Relaxed structures: CoTiRhSe4

In CoTiRhSe4, every Ti atom was replaced by V, Cr or Ni. Each began in the structure of CoTiRhSe4, and the atoms and the lattice relaxed within its symmetry.

CoVRhSe4 (Cm), spin-polarized, relaxed in PBEsol (VASP) (doubtful: the result may have an error that comes from the set-up or the analysis):
{"group": "Cm", "cell": {"a": 12.378, "b": 3.438, "c": 6.067, "beta": 116.37}, "sites": [["Co", "2a", 0.007, 0, 0.9995], ["Rh", "2a", 0.2794, 0, 0.3141], ["Se", "2a", 0.1172, 0, 0.4391], ["Se", "2a", 0.1461, 0.5, 0.9822], ["Se", "2a", 0.3761, 0, 0.0202], ["Se", "2a", 0.4183, 0.5, 0.5728], ["V", "2a", 0.2588, 0.5, 0.6866]]}

CoCrRhSe4 (Cm), spin-polarized, relaxed in PBEsol (VASP) (doubtful: the result may have an error that comes from the set-up or the analysis):
{"group": "Cm", "cell": {"a": 12.175, "b": 3.545, "c": 6.062, "beta": 116.98}, "sites": [["Co", "2a", 0.009, 0, 0.0023], ["Cr", "2a", 0.2536, 0.5, 0.698], ["Rh", "2a", 0.2822, 0, 0.3053], ["Se", "2a", 0.1201, 0, 0.4424], ["Se", "2a", 0.1446, 0.5, 0.9796], ["Se", "2a", 0.3806, 0, 0.0199], ["Se", "2a", 0.4129, 0.5, 0.5669]]}

CoNiRhSe4 (Cm), relaxed in PBEsol (VASP) (doubtful: the result may have an error that comes from the set-up or the analysis):
{"group": "Cm", "cell": {"a": 11.774, "b": 3.605, "c": 6.182, "beta": 119.43}, "sites": [["Co", "2a", 0.4885, 0.5, 0.9936], ["Ni", "2a", 0.2502, 0, 0.2887], ["Rh", "2a", 0.2184, 0.5, 0.71], ["Se", "2a", 0.0956, 0, 0.4373], ["Se", "2a", 0.1161, 0.5, 0.98], ["Se", "2a", 0.3565, 0, 0.0276], ["Se", "2a", 0.3718, 0.5, 0.5482]]}

CoCrRhSe4 (Cm), held on the lattice of CoTiRhSe4, spin-polarized, relaxed in r2SCAN (VASP):
{"group": "Cm", "cell": {"a": 13.244, "b": 3.649, "c": 6.09, "beta": 117.04}, "sites": [["Co", "2a", 0.002, 0, 0.9979], ["Cr", "2a", 0.2566, 0.5, 0.7942], ["Rh", "2a", 0.2768, 0, 0.269], ["Se", "2a", 0.1359, 0, 0.8257], ["Se", "2a", 0.1509, 0.5, 0.3203], ["Se", "2a", 0.383, 0, 0.7374], ["Se", "2a", 0.3979, 0.5, 0.247]]}

CoCrRhSe4 (Cm), held on the lattice of CoTiRhSe4, spin-polarized, relaxed in PBEsol (VASP) (doubtful: the result may have an error that comes from the set-up or the analysis):
{"group": "Cm", "cell": {"a": 12.521, "b": 3.494, "c": 6.067, "beta": 116.12}, "sites": [["Co", "2a", 0.0087, 0, 0.0023], ["Cr", "2a", 0.2548, 0.5, 0.6967], ["Rh", "2a", 0.2813, 0, 0.3063], ["Se", "2a", 0.122, 0, 0.4417], ["Se", "2a", 0.1441, 0.5, 0.9796], ["Se", "2a", 0.3804, 0, 0.0211], ["Se", "2a", 0.4117, 0.5, 0.5668]]}
